Tetragonal PbSn4 from first principles

The starting structure is that of Sn (Fd-3m), with 1/5 of the Sn replaced by Pb in one ordered arrangement.

The geometry is from PBEsol (420 eV cutoff) under symmetry constraints. Values from the machine-learned potential PET-MAD-S 1.6 follow a separate relaxation.

Computing times, on virtual CPUs of a shared Intel Xeon (Granite Rapids) server
Method | k-points | One run
PBEsol | 6×6×6 | 3.9 min on 1 CPU
r2SCAN+SOC | 6×6×6 | 10 min on 4 CPUs
PET-MAD-S 1.6 | n/a | under 1 s on 1 CPU
One run is the wall time to compute the 10-atom cell from scratch, at fixed geometry with those k-points, plus any analysis of its bands, orbitals and charges, which differs between methods.

The density of states is a broadened average over interpolated bands, and can be 20% or more from the value at the Fermi level itself. The orbitals' densities at the program's own Fermi level add up to more than the PBEsol density of states. Two such values in three are over 10% too low, and some by half.

The crystal is tetragonal (I-4m2). Its primitive cell in extended XYZ format, in Å:
10
Lattice="0 -4.6819 0 -4.6819 0 0 2.341 -2.341 -16.5389" pbc="T T T"
Sn 0 -4.682 -9.889
Sn -2.341 -2.341 -13.304
Sn -2.341 -4.682 -14.919
Sn -2.341 -2.341 0
Sn -2.341 -4.682 -1.62
Sn 0 -4.682 -3.235
Sn -2.341 -2.341 -6.65
Sn -2.341 -4.682 -8.269
Pb 0 -2.341 -11.596
Pb 0 -2.341 -4.943

Property | PBEsol | PET-MAD-S 1.6
Formation energy (eV/atom) | 0.082 | 0.051
Volume per atom (Å³) | 36.25 | 36.85
Bulk modulus (GPa) | 38 | 37
Density of states at E_F (states/eV per atom) | 0.13 | n/a
Shear modulus (GPa) | 17 | 16
Highest phonon at Γ (cm⁻¹) | 175 | 175

It has no band gap in PBEsol, and the states at the Fermi level are mainly Sn p.

At 0 K, PBEsol finds no imaginary vibration at the zone centre. In PBEsol it is unstable against its elements.